Relaxed structures: YNbO4

Hydrostatic pressure was applied to YNbO4. The atoms and the lattice relaxed at each pressure.

YNbO4 (P-4m2), unstable to distortion according to a learned potential, relaxed in SCAN (VASP):
{"group": "P-4m2", "cell": {"a": 3.591, "c": 5.377}, "sites": [["Nb", "1c", 0.5, 0.5, 0.5], ["O", "2g", 0, 0.5, 0.2293], ["O", "2g", 0, 0.5, 0.6788], ["Y", "1a", 0, 0, 0]]}

YNbO4 (P-4m2), at 5 GPa, relaxed in r2SCAN (VASP):
{"group": "P-4m2", "cell": {"a": 3.547, "c": 5.324}, "sites": [["Nb", "1c", 0.5, 0.5, 0.5], ["O", "2g", 0, 0.5, 0.2329], ["O", "2g", 0, 0.5, 0.6795], ["Y", "1a", 0, 0, 0]]}

YNbO4 (P-4m2), at 5 GPa, relaxed in PBEsol (GPAW):
{"group": "P-4m2", "cell": {"a": 3.525, "c": 5.269}, "sites": [["Nb", "1c", 0.5, 0.5, 0.5], ["O", "2g", 0, 0.5, 0.2343], ["O", "2g", 0, 0.5, 0.6823], ["Y", "1a", 0, 0, 0]]}

YNbO4 (P-4m2), at 5 GPa, relaxed in LDA (VASP):
{"group": "P-4m2", "cell": {"a": 3.532, "c": 5.221}, "sites": [["Nb", "1c", 0.5, 0.5, 0.5], ["O", "2g", 0, 0.5, 0.2376], ["O", "2g", 0, 0.5, 0.6909], ["Y", "1a", 0, 0, 0]]}

YNbO4 (P-4m2), at 5 GPa, relaxed in SCAN (VASP):
{"group": "P-4m2", "cell": {"a": 3.568, "c": 5.311}, "sites": [["Nb", "1c", 0.5, 0.5, 0.5], ["O", "2g", 0, 0.5, 0.2328], ["O", "2g", 0, 0.5, 0.6841], ["Y", "1a", 0, 0, 0]]}

YNbO4 (P-4m2), at 10 GPa, relaxed in r2SCAN (VASP):
{"group": "P-4m2", "cell": {"a": 3.526, "c": 5.266}, "sites": [["Nb", "1c", 0.5, 0.5, 0.5], ["O", "2g", 0, 0.5, 0.2364], ["O", "2g", 0, 0.5, 0.6847], ["Y", "1a", 0, 0, 0]]}

YNbO4 (P-4m2), at 10 GPa, relaxed in PBEsol (GPAW):
{"group": "P-4m2", "cell": {"a": 3.503, "c": 5.211}, "sites": [["Nb", "1c", 0.5, 0.5, 0.5], ["O", "2g", 0, 0.5, 0.2378], ["O", "2g", 0, 0.5, 0.6878], ["Y", "1a", 0, 0, 0]]}

YNbO4 (P-4m2), at 10 GPa, relaxed in LDA (VASP):
{"group": "P-4m2", "cell": {"a": 3.511, "c": 5.17}, "sites": [["Nb", "1c", 0.5, 0.5, 0.5], ["O", "2g", 0, 0.5, 0.2412], ["O", "2g", 0, 0.5, 0.6964], ["Y", "1a", 0, 0, 0]]}

YNbO4 (P-4m2), at 10 GPa, relaxed in SCAN (VASP):
{"group": "P-4m2", "cell": {"a": 3.546, "c": 5.255}, "sites": [["Nb", "1c", 0.5, 0.5, 0.5], ["O", "2g", 0, 0.5, 0.2363], ["O", "2g", 0, 0.5, 0.6894], ["Y", "1a", 0, 0, 0]]}

YNbO4 (P-4m2), at 15 GPa, relaxed in r2SCAN (VASP):
{"group": "P-4m2", "cell": {"a": 3.506, "c": 5.214}, "sites": [["Nb", "1c", 0.5, 0.5, 0.5], ["O", "2g", 0, 0.5, 0.2398], ["O", "2g", 0, 0.5, 0.6897], ["Y", "1a", 0, 0, 0]]}

YNbO4 (P-4m2), at 15 GPa, relaxed in PBEsol (GPAW):
{"group": "P-4m2", "cell": {"a": 3.484, "c": 5.161}, "sites": [["Nb", "1c", 0.5, 0.5, 0.5], ["O", "2g", 0, 0.5, 0.2412], ["O", "2g", 0, 0.5, 0.6928], ["Y", "1a", 0, 0, 0]]}

YNbO4 (P-4m2), at 15 GPa, relaxed in LDA (VASP):
{"group": "P-4m2", "cell": {"a": 3.492, "c": 5.126}, "sites": [["Nb", "1c", 0.5, 0.5, 0.5], ["O", "2g", 0, 0.5, 0.2447], ["O", "2g", 0, 0.5, 0.7015], ["Y", "1a", 0, 0, 0]]}

YNbO4 (P-4m2), at 15 GPa, relaxed in SCAN (VASP):
{"group": "P-4m2", "cell": {"a": 3.527, "c": 5.203}, "sites": [["Nb", "1c", 0.5, 0.5, 0.5], ["O", "2g", 0, 0.5, 0.2404], ["O", "2g", 0, 0.5, 0.6952], ["Y", "1a", 0, 0, 0]]}

YNbO4 (P-4m2), at 20 GPa, relaxed in r2SCAN (VASP):
{"group": "P-4m2", "cell": {"a": 3.488, "c": 5.169}, "sites": [["Nb", "1c", 0.5, 0.5, 0.5], ["O", "2g", 0, 0.5, 0.243], ["O", "2g", 0, 0.5, 0.6944], ["Y", "1a", 0, 0, 0]]}

YNbO4 (P-4m2), at 20 GPa, relaxed in PBEsol (GPAW):
{"group": "P-4m2", "cell": {"a": 3.465, "c": 5.118}, "sites": [["Nb", "1c", 0.5, 0.5, 0.5], ["O", "2g", 0, 0.5, 0.2445], ["O", "2g", 0, 0.5, 0.6975], ["Y", "1a", 0, 0, 0]]}

YNbO4 (P-4m2), at 20 GPa, relaxed in LDA (VASP):
{"group": "P-4m2", "cell": {"a": 3.474, "c": 5.087}, "sites": [["Nb", "1c", 0.5, 0.5, 0.5], ["O", "2g", 0, 0.5, 0.2484], ["O", "2g", 0, 0.5, 0.7066], ["Y", "1a", 0, 0, 0]]}

YNbO4 (P-4m2), at 20 GPa, relaxed in SCAN (VASP):
{"group": "P-4m2", "cell": {"a": 3.508, "c": 5.161}, "sites": [["Nb", "1c", 0.5, 0.5, 0.5], ["O", "2g", 0, 0.5, 0.2435], ["O", "2g", 0, 0.5, 0.6996], ["Y", "1a", 0, 0, 0]]}
